Relaxed structures: NaCuZr2F11

One point defect at a time was put into NaCuZr2F11: F vacancy (site 1 of 6); F vacancy (site 3 of 6); Na-on-Zr antisite. The perfect cell has 30 atoms. Its lattice was held, and the atoms relaxed.

NaCuZr2F11 (P-1), spin-polarized, relaxed in r2SCAN+rVV10:
{"group": "P-1", "cell": {"a": 5.333, "b": 5.726, "c": 7.624, "alpha": 110.28, "beta": 96.62, "gamma": 106.35}, "sites": [["Cu", "1g", 0, 0.5, 0.5], ["F", "1f", 0.5, 0, 0.5], ["F", "2i", 0.1808, 0.3571, 0.6472], ["F", "2i", 0.2023, 0.7847, 0.1156], ["F", "2i", 0.2109, 0.9236, 0.7305], ["F", "2i", 0.2647, 0.5032, 0.3526], ["F", "2i", 0.3767, 0.3272, 0.0354], ["Na", "1a", 0, 0, 0], ["Zr", "2i", 0.487, 0.2675, 0.7644]]}

A neutral F vacancy (site 1 of 6) in NaCuZr2F11 (P-1), 30-atom cell, spin-polarized, relaxed in r2SCAN:
29
Lattice="3.8291 5.5324 -0.0264 2.4297 -2.5377 -6.9759 -4.6057 3.0369 -6.9605" pbc="T T T"
F -0.882 2.23 -13.768
Zr -0.754 3.786 -12.27
F 0.213 5.538 -12.023
F 0.978 2.887 -11.664
F -1.862 2.23 -11.467
Cu 0.426 7.215 -10.451
F -1.358 4.435 -10.371
F 0.312 0.845 -9.802
F 1.49 5.95 -9.297
F 2.17 3.275 -8.939
Zr 3.185 5.013 -8.781
F 0.884 -1.213 -7.768
F -0.713 4.384 -7.68
F -0.45 1.186 -7.352
F 4.784 1.213 -7.196
Na 0.872 2.97 -7.115
Na -0.805 8.491 -7.015
F 2.142 4.784 -6.753
F 0.713 7.098 -6.174
F 2.237 1.574 -6.072
Zr -1.4 0.933 -5.488
F -0.474 2.637 -5.19
F -0.051 -0.227 -4.609
Cu -0.364 4.3 -3.552
F 1.506 6.517 -3.648
F 0.838 3.125 -2.603
F 3.499 3.71 -2.411
F 1.364 0.434 -1.977
Zr 2.37 2.15 -1.656

A neutral F vacancy (site 1 of 6) in NaCuZr2F11 (P-1), 30-atom cell, spin-polarized, relaxed in PBEsol:
29
Lattice="3.881 5.5744 -0.0124 2.4203 -2.5452 -6.966 -4.6614 3.0377 -6.9734" pbc="T T T"
F -0.962 2.273 -13.799
Zr -0.792 3.8 -12.281
F 0.232 5.502 -11.998
F 0.893 2.829 -11.631
F -1.947 2.267 -11.507
Cu 2.031 1.798 -10.481
Cu 0.423 7.25 -10.462
F -1.448 4.476 -10.415
F 0.373 0.805 -9.721
F 1.57 6.07 -9.299
F 2.131 3.355 -8.956
Zr 3.197 5.052 -8.743
F 0.788 -1.303 -7.737
F -0.801 4.329 -7.733
F -0.433 1.152 -7.306
Na 0.852 2.993 -7.108
Na -0.791 8.528 -7.021
F 2.112 4.847 -6.758
F 2.311 1.634 -6.108
F 0.765 7.163 -6.15
Zr -1.424 0.921 -5.468
F -0.468 2.597 -5.156
F -0.134 -0.305 -4.605
F 1.52 6.571 -3.631
F 0.911 3.266 -2.61
F 3.6 3.697 -2.369
F 1.307 0.532 -2.02
Zr 2.381 2.186 -1.67
F 2.446 3.742 -0.196

A neutral F vacancy (site 1 of 6) in NaCuZr2F11 (P-1), 30-atom cell, spin-polarized, relaxed in r2SCAN+rVV10:
29
Lattice="3.7506 5.4737 -0.0455 2.4196 -2.5141 -6.9627 -4.4953 3.0179 -6.9191" pbc="T T T"
Zr -0.721 3.732 -12.21
F 1.068 2.961 -11.61
F -1.779 2.158 -11.398
Cu 0.423 7.122 -10.404
F -1.257 4.357 -10.286
F 0.301 0.944 -9.803
F 1.433 5.777 -9.309
F 2.304 3.176 -8.89
F -3.108 3.348 -8.831
Zr 3.2 4.99 -8.794
F 1.04 -1.043 -7.769
F -0.587 4.44 -7.62
F -0.477 1.266 -7.389
F 4.575 1.223 -7.227
Na 0.933 2.953 -7.129
F 2.224 4.721 -6.754
F -3.145 4.639 -6.685
F 0.646 6.946 -6.172
F 2.094 1.464 -5.997
Zr -1.339 0.964 -5.499
F -0.471 2.703 -5.225
F 4.654 2.522 -5.11
F -0.014 -0.163 -4.558
F 1.515 6.526 -3.661
Cu -0.304 4.264 -3.565
F 0.771 2.951 -2.646
F 3.367 3.693 -2.414
Zr 2.323 2.09 -1.633
Na 3.679 5.37 -0.066

A neutral F vacancy (site 3 of 6) in NaCuZr2F11 (P-1), 30-atom cell, spin-polarized, relaxed in r2SCAN:
29
Lattice="3.8291 5.5324 -0.0264 2.4297 -2.5377 -6.9759 -4.6057 3.0369 -6.9605" pbc="T T T"
Zr -0.734 3.753 -12.301
F 0.21 5.526 -12.05
F 0.965 2.912 -11.562
F -1.742 2.167 -11.429
Cu 0.485 7.14 -10.496
F 3.758 4.292 -10.368
F 1.632 5.674 -9.436
F 0.533 1.404 -9.307
F -3.107 3.335 -8.907
Zr -0.442 -0.137 -8.569
Zr -2.174 5.108 -8.617
F 0.918 -1.344 -7.898
F -0.625 4.265 -7.746
Na -0.73 8.416 -7.078
F -0.476 1.28 -7.025
F 2.275 4.704 -6.973
F -3.256 4.694 -6.786
Na 0.765 3.103 -6.454
F 2.318 1.512 -6.264
F 0.725 6.957 -6.283
Zr 2.231 6.245 -5.272
F -0.767 2.489 -4.828
F 0.098 -0.163 -4.682
F 1.257 4.564 -4.664
F 3.054 1.471 -3.564
Cu -0.325 4.212 -3.52
F 3.58 3.626 -2.412
F 0.774 3.052 -2.32
F 2.51 3.633 -0.183

A neutral F vacancy (site 3 of 6) in NaCuZr2F11 (P-1), 30-atom cell, spin-polarized, relaxed in PBEsol (doubtful):
29
Lattice="3.881 5.5744 -0.0124 2.4203 -2.5452 -6.966 -4.6614 3.0377 -6.9734" pbc="T T T"
F -0.918 2.202 -13.788
Zr -0.768 3.756 -12.298
F 0.22 5.492 -12.032
F -1.86 2.204 -11.477
F 0.881 2.841 -11.536
Cu 0.46 7.162 -10.513
F 3.776 4.36 -10.357
F 1.681 5.79 -9.437
F 0.569 1.373 -9.259
F -3.205 3.416 -8.942
Zr -0.476 -0.139 -8.562
Zr -2.207 5.132 -8.625
F 4.697 4.163 -7.906
F -0.7 4.24 -7.741
Na -0.743 8.462 -7.087
F -0.447 1.248 -6.997
F 2.242 4.782 -6.981
Na 0.763 3.127 -6.463
F 0.802 7.085 -6.274
F 2.371 1.585 -6.218
Zr 2.257 6.296 -5.258
F -0.721 2.447 -4.8
F 0.01 -0.249 -4.674
F 1.195 4.661 -4.686
F 3.129 1.458 -3.523
Cu -0.334 4.209 -3.527
F 3.652 3.62 -2.382
F 0.853 3.145 -2.344
F 2.585 3.623 -0.154

A neutral F vacancy (site 3 of 6) in NaCuZr2F11 (P-1), 30-atom cell, spin-polarized, relaxed in r2SCAN+rVV10 (doubtful):
29
Lattice="3.7506 5.4737 -0.0455 2.4196 -2.5141 -6.9627 -4.4953 3.0179 -6.9191" pbc="T T T"
Zr -0.677 3.718 -12.27
F 1.059 2.966 -11.527
F -1.597 2.103 -11.36
Cu 0.522 7.075 -10.464
F 3.735 4.247 -10.339
F 1.587 5.545 -9.403
F 0.513 1.462 -9.29
F -2.97 3.236 -8.843
Zr -2.104 5.052 -8.591
Zr -0.393 -0.111 -8.528
F 1 -1.284 -7.87
F -0.515 4.263 -7.754
F -0.496 1.327 -7.014
Na -0.691 8.328 -7.045
F 2.308 4.637 -6.924
F -3.109 4.603 -6.728
Na 0.783 3.082 -6.413
F 2.251 1.421 -6.313
F 0.658 6.798 -6.27
Zr 2.203 6.19 -5.254
F 4.711 2.503 -5.118
F -0.8 2.54 -4.837
F 0.201 -0.061 -4.668
F 1.32 4.475 -4.601
F 2.938 1.465 -3.612
Cu -0.303 4.2 -3.485
F 3.473 3.613 -2.455
F 0.68 2.941 -2.3
F 2.416 3.617 -0.227

A neutral Na-on-Zr antisite in NaCuZr2F11 (P-1), 30-atom cell, spin-polarized, relaxed in r2SCAN:
30
Lattice="3.8291 5.5324 -0.0264 2.4297 -2.5377 -6.9759 -4.6057 3.0369 -6.9605" pbc="T T T"
F -0.931 2.316 -13.81
Na 1.637 6.017 -13.838
F 0.765 2.927 -11.758
F -1.914 2.181 -11.455
F 1.322 6.143 -9.581
F 0.582 1.346 -9.546
F 2.24 3.123 -9.437
Na 3.21 5.161 -8.86
F -3.06 3.384 -8.801
F -0.521 4.558 -7.846
Na 0.907 2.846 -7.572
F 0.622 -0.995 -7.104
F -0.718 1.523 -6.873
F 2.557 4.625 -6.481
F 2.2 1.561 -6.323
F 0.634 7.25 -5.714
Zr 3.765 0.879 -5.401
Zr -1.525 0.849 -5.181
F 4.699 2.614 -5.115
F -0.713 2.884 -4.782
F 0.999 4.767 -4.652
F 0.356 -0.019 -4.474
Cu -0.444 4.283 -3.59
Cu 1.217 -1.256 -3.513
F 3.042 1.493 -3.546
F -1.632 1.116 -3.24
F 3.554 3.848 -2.607
F 0.857 3.079 -2.478
Zr 2.405 2.147 -1.655
F 2.464 3.775 -0.267

A neutral Na-on-Zr antisite in NaCuZr2F11 (P-1), 30-atom cell, spin-polarized, relaxed in PBEsol:
30
Lattice="3.881 5.5744 -0.0124 2.4203 -2.5452 -6.966 -4.6614 3.0377 -6.9734" pbc="T T T"
F -2.008 2.21 -11.554
F 0.692 3.013 -11.534
Cu 1.901 1.75 -10.432
F 1.383 6.249 -9.644
F 0.533 1.339 -9.408
F 2.228 3.074 -9.291
F -3.097 3.435 -8.858
Na 3.276 5.119 -8.682
F -0.528 4.564 -7.969
F 1.044 -0.994 -7.333
Na 0.926 3.027 -7.321
Na -4.586 2.993 -6.979
F -3.189 4.805 -6.808
F -0.639 1.623 -6.648
F 2.183 4.857 -6.536
F 2.264 1.583 -6.347
F 0.604 7.288 -5.689
Zr 3.821 0.872 -5.461
F 4.737 2.602 -5.228
Zr 2.228 6.363 -5.187
F -0.867 2.984 -4.657
F 0.248 -0.158 -4.609
F 0.859 4.739 -4.559
Cu 1.205 -1.278 -3.605
F 3.033 1.542 -3.634
F 2.184 6.58 -3.25
F 3.636 3.856 -2.642
F 0.848 3.087 -2.452
Zr 2.451 2.156 -1.723
F 2.532 3.769 -0.332

A neutral Na-on-Zr antisite in NaCuZr2F11 (P-1), 30-atom cell, spin-polarized, relaxed in r2SCAN+rVV10 (doubtful):
30
Lattice="3.7506 5.4737 -0.0455 2.4196 -2.5141 -6.9627 -4.4953 3.0179 -6.9191" pbc="T T T"
Na 1.663 5.952 -13.841
F -0.827 2.279 -13.74
F 0.902 2.863 -11.658
F -1.753 2.127 -11.352
F 0.505 1.392 -9.521
F 1.281 6.057 -9.494
F 2.255 3.143 -9.355
F -3.054 3.396 -8.792
Na 3.224 5.105 -8.81
F -0.538 4.548 -7.82
Na 0.899 2.813 -7.568
F 0.755 -0.96 -7.059
F -0.735 1.466 -6.946
F 2.616 4.508 -6.477
F 2.17 1.527 -6.26
F 0.588 7.139 -5.725
Zr 3.731 0.835 -5.375
Zr -1.454 0.848 -5.183
F 4.685 2.548 -5.08
F -0.677 2.836 -4.853
F 1.086 4.709 -4.639
F 0.444 0.005 -4.49
F 2.96 1.489 -3.556
Cu -0.438 4.258 -3.574
Cu 1.22 -1.251 -3.493
F -1.526 1.14 -3.234
F 3.425 3.835 -2.647
F 0.697 3.115 -2.504
Zr 2.316 2.168 -1.691
F 2.361 3.766 -0.289
